Zn5STe4 (R3m)

The starting structure is that of ZnTe (F-43m), with 1/5 of the Te replaced by S in one ordered arrangement.

Method
VASP relaxed the cell in PBEsol, with PBE PAW potentials (S, Zn, Te), a 450 eV cutoff, Gaussian smearing of 0.02 eV. A copy was also relaxed with the machine-learned potential PET-OMat-S.

Computing times, on virtual CPUs of a shared server
Method | k-points | One run
PBEsol (VASP) | 7×7×7 | 3.4 min on 4 CPUs
PET-OMat-S | n/a | under 1 s on 1 CPU
One run is the wall time to compute the 10-atom cell from scratch, at fixed geometry with those k-points, plus any analysis of its bands, orbitals and charges, which differs between methods.

Spin-orbit coupling is left out of the properties listed below, though the crystal holds Te. The formation energy's elemental references include the S8 molecule.

Structure
{"space_group": "R3m (No. 160, hexagonal axes)", "abc_angstrom": [4.201, 4.201, 51.34], "angles": [90, 90, 120], "sites": [["S", "3a", 0, 0, 0.3503], ["Zn", "3a", 0, 0, 0.3051], ["Zn", "3a", 0, 0, 0.9025], ["Zn", "3a", 0, 0, 0.5001], ["Zn", "3a", 0, 0, 0.0976], ["Zn", "3a", 0, 0, 0.6951], ["Te", "3a", 0, 0, 0.9534], ["Te", "3a", 0, 0, 0.551], ["Te", "3a", 0, 0, 0.1486], ["Te", "3a", 0, 0, 0.7463]]}

Stability
At 0 K, PET-OMat-S finds no imaginary vibration in a supercell of 40 atoms.

Properties
Property | PBEsol | PET-OMat-S
Band gap (eV) | 0.49 | n/a
Formation energy (eV/atom) | −0.438 | −0.501
Volume per atom (Å³) | 26.16 | 27.64
Bulk modulus (GPa) | n/a | 45
Harmonic-mean electron mass (m_e) | 0.114 | n/a

In PBEsol the gap is direct; the valence edge is mainly Te p. The force field Stillinger-Weber disagrees on the bulk modulus, giving 69 GPa.